Relaxed structures: NiCdZnSn

Films of NiCdZnSn with (11-20) faces were cut to different thicknesses. Each has the bulk's composition, and bare surfaces. The in-plane lattice was held at the bulk's, and all atoms relaxed.

The (11-20) surface of NiCdZnSn (P3m1), 4.2 Å film, relaxed in PBEsol (VASP):
8
Lattice="4.8273 0 0 0 7.3017 0 0 0 15.1079" pbc="T T F"
Cd 3.863 1.293 6.36
Sn 0.848 6.012 6.383
Zn 2.474 3.641 6.572
Ni 0.056 3.658 6.755
Ni 0.056 0.007 8.353
Zn 2.474 7.292 8.536
Sn 0.848 2.361 8.725
Cd 3.863 4.944 8.748

The (11-20) surface of NiCdZnSn (P3m1), 6.3 Å film, relaxed in PBEsol (VASP):
12
Lattice="4.8273 0 0 0 7.3017 0 0 0 17.2159" pbc="T T F"
Zn 2.537 3.646 6.344
Cd 3.842 1.282 6.509
Sn 0.8 6.046 6.532
Ni 0.121 3.645 6.581
Sn 1.027 2.48 8.608
Cd 3.704 4.826 8.608
Zn 2.405 7.267 8.608
Ni 4.814 7.3 8.608
Ni 0.121 3.645 10.635
Cd 3.842 1.282 10.706
Sn 0.8 6.046 10.683
Zn 2.537 3.646 10.871

The (11-20) surface of NiCdZnSn (P3m1), 8.4 Å film, relaxed in PBEsol (VASP):
16
Lattice="4.8273 0 0 0 7.3017 0 0 0 19.3238" pbc="T T F"
Cd 3.92 1.337 6.403
Sn 0.581 6 6.369
Zn 2.551 3.736 6.525
Ni 0.141 3.638 6.764
Zn 2.44 7.231 8.349
Ni 0.04 7.298 8.454
Sn 1.055 2.423 8.777
Cd 3.755 4.845 8.808
Cd 3.755 1.194 10.515
Sn 1.055 6.074 10.547
Ni 0.04 3.647 10.87
Zn 2.44 3.58 10.975
Ni 0.141 7.289 12.56
Zn 2.551 0.086 12.799
Cd 3.92 4.988 12.921
Sn 0.581 2.349 12.955
